Computed properties of Cd5S2SeTe2 (I4mm)

Cd5S2SeTe2 was derived from Ge5S2SeTe2 (I4mm; itself made from Ge5SeTe4 by substitution) by replacing Ge by Cd.

r2SCAN: meta-GGA DFT (VASP), gave the structure
PBEsol: plane-wave DFT (VASP), relaxed for itself
PET-MAD-S 1.6: machine-learned potential, relaxed for itself

Computing times, on virtual CPUs of a shared AMD EPYC server
Method | k-points | One run
r2SCAN (VASP) | 7×7×7 | 7 min on 2 CPUs
PBEsol (VASP) | 7×7×7 | 4 min on 2 CPUs
LAK (VASP) | 7×7×7 | 9.1 min on 16 CPUs
mTASK (VASP) | 7×7×7 | 8.3 min on 2 CPUs
PET-MAD-S 1.6 | n/a | under 1 s on 1 CPU
One run is the wall time to compute the 10-atom cell from scratch, at fixed geometry with those k-points, plus any analysis of its bands, orbitals and charges, which differs between methods.

A machine-learned potential finds that this structure, once disturbed, distorts and gains at least 126 meV per atom. The formation energy's elemental references include the S8 molecule. Optical values are for the mean permittivity over polarisations, from direct transitions, broadened by 0.1 eV or more, and lack excitons, local fields and phonons. They have a k-mesh of their own (10×10×10), which can leave them a few per cent off. Free electrons have Gaussian fillings of 0.2 eV here, and an assumed damping of 0.1 eV. In tests on transparent crystals, the index at 589 nm was typically 11% too high in PBEsol and 6% too high in r2SCAN. In tests on known metals, the reflectance of orange or red light was typically 5 points off, but up to 30 in coloured ones such as copper and gold. In tests on known crystals, the index and extinction at 193 nm were typically 0.1 off, and at times 0.6.

Property | r2SCAN | PBEsol | PET-MAD-S 1.6
Formation energy (eV/atom) | −0.515 | −0.359 | −0.552
Volume per atom (Å³) | 25.66 | 24.78 | 25.64
Reflectance at 589 nm (%) | 27.1 | 30.3 | n/a
Refractive index at 589 nm | 3.15 | 3.34 | n/a
Extinction coefficient at 193 nm | 1.73 | 2.07 | n/a
Bulk modulus (GPa) | n/a | n/a | 48

It has no band gap in r2SCAN, and the states at the Fermi level are mainly Te p and Cd s. LAK in the program VASP disagrees on the volume per atom, giving 27.48 Å³.

At 0 K, PET-MAD-S 1.6 finds it unstable, with imaginary vibration in a supercell of 40 atoms (down to 91i cm⁻¹).

The crystal is tetragonal, I4mm (No. 107), with a = 3.932 Å, c = 33.196 Å. Its sites are S 2a (0, 0, 0.7095), 2a (0, 0, 0.9105); Cd 2a (0, 0, 0.1967), 2a (0, 0, 0.7860), 2a (0, 0, 0.4004), 2a (0, 0, 0.9870), 2a (0, 0, 0.5839); Se 2a (0, 0, 0.5031); Te 2a (0, 0, 0.1100), 2a (0, 0, 0.3127).